Computed properties of Hf4Ti2Al3C3 (C2/c)

The starting structure is a calculated one from the Open Quantum Materials Database.

We optimised the atoms and lattice with plane-wave r2SCAN in our DFT code, keeping the symmetry. For comparison we relaxed it with PBEsol (our DFT code), the machine-learned potential PET-OMAD-S and the hybrid HSE06 (our DFT code).

Computing times, on virtual CPUs of a shared AMD EPYC server
Method | k-points | One run
r2SCAN (our DFT code) | 6×6×2 | 87 s on 2 CPUs
r2SCAN (VASP) | 6×6×2 | not given
PBEsol (our DFT code) | 6×6×2 | 2.2 min on 1 CPU
r2SCAN-L (VASP) | 6×6×2 | not given
r2SCAN+SOC (our DFT code) | 6×6×2 | 89 s on 6 CPUs
HSE06 (our DFT code) | 6×6×2 | 1.8 min on 8 CPUs
HISS (our DFT code) | 6×6×2 | 2 min on 8 CPUs
PET-OMAD-S | n/a | under 1 s on 1 CPU
One run is the wall time to compute the 24-atom cell from scratch, at fixed geometry with those k-points, plus any analysis of its bands, orbitals and charges, which differs between methods.

The formation energy's elemental references include diamond-cubic C. HSE06 tends to make a metal's bands too wide and its moments too large, so a GGA is often nearer to measurement. The density of states is a broadened average over interpolated bands, and can be 20% or more from the value at the Fermi level itself.

Property | Method and value
Formation energy (eV/atom) | r2SCAN gives −0.802, PBEsol gives −0.737, PET-OMAD-S gives −0.727, HSE06 gives −0.801
Bulk modulus (GPa) | PET-OMAD-S gives 127
Density of states within 0.4 eV of E_F (states/eV per atom) | r2SCAN gives 0.34, PBEsol gives 0.37, HSE06 gives 0.27

At 0 K, PBEsol finds no imaginary vibration at the zone centre.

data_Hf4Ti2Al3C3
_symmetry_space_group_name_H-M 'C2/c'
_symmetry_Int_Tables_number 15
_cell_length_a 9.601
_cell_length_b 5.546
_cell_length_c 14.424
_cell_angle_alpha 90
_cell_angle_beta 102.83
_cell_angle_gamma 90
loop_
_atom_site_label
_atom_site_fract_x
_atom_site_fract_y
_atom_site_fract_z
C1 0.25 0.25 0
C2 0.0817 0.7451 0
Al1 0 0.1154 0.75
Al2 0.151 0.4322 0.2497
Ti1 0.4427 0.0838 0.0794
Hf1 0.1134 0.0823 0.0898
Hf2 0.2195 0.0838 0.4102